Relaxed structures: NiAgCu2

Films of NiAgCu2 with (100) faces were cut to different thicknesses. Each has the bulk's composition, and bare surfaces. Indices refer to the conventional cell of the ordered crystal (I4/mmm). On the tetragonal axes of the simpler crystal in which Ni and Ag aren't told apart, (100) is of the type {110}. The in-plane lattice was held at the bulk's, and all atoms relaxed.

The (100) surface of NiAgCu2 (I4/mmm), 3.7 Å film, relaxed in r2SCAN:
8
Lattice="7.1634 0 0 0 3.7488 0 0 0 14.8634" pbc="T T F"
Ag 3.582 1.874 6.008
Cu 1.472 0 6.655
Cu 5.691 0 6.655
Ni 0 1.874 7.036
Ni 3.582 0 7.828
Cu 2.11 1.874 8.208
Cu 5.054 1.874 8.208
Ag 0 0 8.855

The (100) surface of NiAgCu2 (I4/mmm), 3.7 Å film, relaxed in PBEsol:
8
Lattice="7.1341 0 0 0 3.7268 0 0 0 14.8634" pbc="T T F"
Ag 3.567 1.863 6.065
Cu 1.5 0 6.639
Cu 5.634 0 6.639
Ni 0 1.863 6.987
Ni 3.567 0 7.877
Cu 2.067 1.863 8.225
Cu 5.067 1.863 8.225
Ag 0 0 8.798

The (100) surface of NiAgCu2 (I4/mmm), 3.7 Å film, relaxed in r2SCAN+rVV10:
8
Lattice="7.1222 0 0 0 3.7338 0 0 0 14.8634" pbc="T T F"
Ag 3.561 1.867 6.027
Cu 1.476 0 6.646
Cu 5.647 0 6.646
Ni 0 1.867 7.014
Ni 3.561 0 7.85
Cu 2.085 1.867 8.217
Cu 5.037 1.867 8.217
Ag 0 0 8.837

The (100) surface of NiAgCu2 (I4/mmm), 5.6 Å film, relaxed in r2SCAN:
12
Lattice="7.1634 0 0 0 3.7488 0 0 0 16.7268" pbc="T T F"
Ag 3.582 1.874 6.376
Cu 1.746 0 6.571
Cu 5.418 0 6.571
Ni 0 1.874 6.59
Ag 0 0 8.363
Ni 3.582 0 8.363
Cu 1.847 1.874 8.363
Cu 5.317 1.874 8.363
Ni 0 1.874 10.136
Cu 1.746 0 10.156
Cu 5.418 0 10.156
Ag 3.582 1.874 10.351

The (100) surface of NiAgCu2 (I4/mmm), 5.6 Å film, relaxed in PBEsol:
12
Lattice="7.1341 0 0 0 3.7268 0 0 0 16.7268" pbc="T T F"
Ag 3.567 1.863 6.396
Cu 1.743 0 6.577
Cu 5.391 0 6.577
Ni 0 1.863 6.598
Ag 0 0 8.363
Ni 3.567 0 8.363
Cu 1.836 1.863 8.363
Cu 5.299 1.863 8.363
Cu 1.743 0 10.15
Cu 5.391 0 10.15
Ni 0 1.863 10.129
Ag 3.567 1.863 10.331

The (100) surface of NiAgCu2 (I4/mmm), 5.6 Å film, relaxed in r2SCAN+rVV10:
12
Lattice="7.1222 0 0 0 3.7338 0 0 0 16.7268" pbc="T T F"
Ag 3.561 1.867 6.377
Cu 1.734 0 6.568
Cu 5.388 0 6.568
Ni 0 1.867 6.59
Ag 0 0 8.363
Ni 3.561 0 8.363
Cu 1.839 1.867 8.363
Cu 5.284 1.867 8.363
Ni 0 1.867 10.137
Cu 1.734 0 10.159
Cu 5.388 0 10.159
Ag 3.561 1.867 10.35

The (100) surface of NiAgCu2 (I4/mmm), 7.5 Å film, relaxed in r2SCAN:
16
Lattice="7.1634 0 0 0 3.7488 0 0 0 18.5902" pbc="T T F"
Ag 3.582 1.874 6.314
Cu 1.677 0 6.566
Cu 5.486 0 6.566
Ni 0 1.874 6.633
Ni 3.582 0 8.209
Cu 1.807 1.874 8.292
Cu 5.357 1.874 8.292
Ag 0 0 8.484
Ag 3.582 1.874 10.106
Cu 1.775 0 10.299
Cu 5.388 0 10.299
Ni 0 1.874 10.381
Ni 3.582 0 11.957
Cu 1.904 1.874 12.024
Cu 5.259 1.874 12.024
Ag 0 0 12.276

The (100) surface of NiAgCu2 (I4/mmm), 7.5 Å film, relaxed in PBEsol:
16
Lattice="7.1341 0 0 0 3.7268 0 0 0 18.5902" pbc="T T F"
Ag 3.567 1.863 6.349
Cu 1.683 0 6.578
Cu 5.451 0 6.578
Ni 0 1.863 6.642
Ni 3.567 0 8.233
Cu 1.797 1.863 8.308
Cu 5.337 1.863 8.308
Ag 0 0 8.475
Ag 3.567 1.863 10.116
Cu 1.77 0 10.282
Cu 5.364 0 10.282
Ni 0 1.863 10.357
Ni 3.567 0 11.948
Cu 1.884 1.863 12.012
Cu 5.251 1.863 12.012
Ag 0 0 12.241

The (100) surface of NiAgCu2 (I4/mmm), 7.5 Å film, relaxed in r2SCAN+rVV10:
16
Lattice="7.1222 0 0 0 3.7338 0 0 0 18.5902" pbc="T T F"
Ag 3.561 1.867 6.323
Cu 1.67 0 6.567
Cu 5.452 0 6.567
Ni 0 1.867 6.633
Ni 3.561 0 8.219
Cu 1.796 1.867 8.298
Cu 5.326 1.867 8.298
Ag 0 0 8.482
Ag 3.561 1.867 10.108
Cu 1.765 0 10.293
Cu 5.357 0 10.293
Ni 0 1.867 10.372
Ni 3.561 0 11.958
Cu 1.891 1.867 12.023
Cu 5.231 1.867 12.023
Ag 0 0 12.267

The (100) surface of NiAgCu2 (I4/mmm), 9.3 Å film, relaxed in r2SCAN:
20
Lattice="7.1634 0 0 0 3.7488 0 0 0 20.4536" pbc="T T F"
Ag 3.582 1.874 6.32
Cu 1.695 0 6.563
Cu 5.468 0 6.563
Ni 0 1.874 6.622
Ni 3.582 0 8.255
Cu 1.836 1.874 8.311
Cu 5.328 1.874 8.311
Ag 0 0 8.442
Cu 1.84 0 10.227
Cu 5.323 0 10.227
Ni 0 1.874 10.227
Ag 3.582 1.874 10.227
Ag 0 0 12.011
Cu 1.836 1.874 12.142
Cu 5.328 1.874 12.142
Ni 3.582 0 12.199
Ni 0 1.874 13.831
Cu 1.695 0 13.891
Cu 5.468 0 13.891
Ag 3.582 1.874 14.134

The (100) surface of NiAgCu2 (I4/mmm), 9.3 Å film, relaxed in PBEsol:
20
Lattice="7.1341 0 0 0 3.7268 0 0 0 20.4536" pbc="T T F"
Ag 3.567 1.863 6.359
Cu 1.699 0 6.582
Cu 5.435 0 6.582
Ni 0 1.863 6.638
Ni 3.567 0 8.277
Cu 1.823 1.863 8.329
Cu 5.311 1.863 8.329
Ag 0 0 8.445
Cu 1.827 0 10.227
Cu 5.307 0 10.227
Ni 0 1.863 10.227
Ag 3.567 1.863 10.227
Ag 0 0 12.009
Cu 1.823 1.863 12.124
Cu 5.311 1.863 12.124
Ni 3.567 0 12.177
Ni 0 1.863 13.816
Cu 1.699 0 13.872
Cu 5.435 0 13.872
Ag 3.567 1.863 14.094

The (100) surface of NiAgCu2 (I4/mmm), 9.3 Å film, relaxed in r2SCAN+rVV10:
20
Lattice="7.1222 0 0 0 3.7338 0 0 0 20.4536" pbc="T T F"
Ag 3.561 1.867 6.331
Cu 1.686 0 6.568
Cu 5.436 0 6.568
Ni 0 1.867 6.627
Ni 3.561 0 8.263
Cu 1.825 1.867 8.319
Cu 5.297 1.867 8.319
Ag 0 0 8.446
Cu 1.829 0 10.227
Cu 5.294 0 10.227
Ni 0 1.867 10.227
Ag 3.561 1.867 10.227
Ag 0 0 12.008
Cu 1.825 1.867 12.135
Cu 5.297 1.867 12.135
Ni 3.561 0 12.191
Ni 0 1.867 13.827
Cu 1.686 0 13.886
Cu 5.436 0 13.886
Ag 3.561 1.867 14.123
